Relaxed structures: Zn3CdO2S2

In Zn3CdO2S2, a fraction x of the S atoms was replaced by Se. Every composition used one cell of 8 atoms with 2 of these sites, and the atoms and the lattice relaxed.

Zn3CdO2SeS (P1), relaxed in PBEsol:
8
Lattice="-4.044 -4.6532 -0.0114 -4.1243 0.9192 4.6886 2.0359 3.726 -4.6812" pbc="T T T"
Cd -2.858 -0.297 -2.915
Zn 0.092 1.452 -1.445
O -3.064 -1.474 -1.042
Zn -4.207 -0.6 0.308
Se -3.206 1.455 1.142
S -4.063 -1.732 2.369
Zn -5.233 -0.654 4.047
O -4.066 0.879 4.551

Zn3CdO2Se2 (C2), relaxed in PBEsol:
{"group": "C2", "cell": {"a": 11.316, "b": 5.139, "c": 5.267, "beta": 115.23}, "sites": [["Cd", "2a", 0, 0.9539, 0], ["O", "4c", 0.1347, 0.1364, 0.4044], ["Se", "4c", 0.1302, 0.6032, 0.8689], ["Zn", "2b", 0, 0.3049, 0.5], ["Zn", "4c", 0.25, 0.881, 0.6787]]}
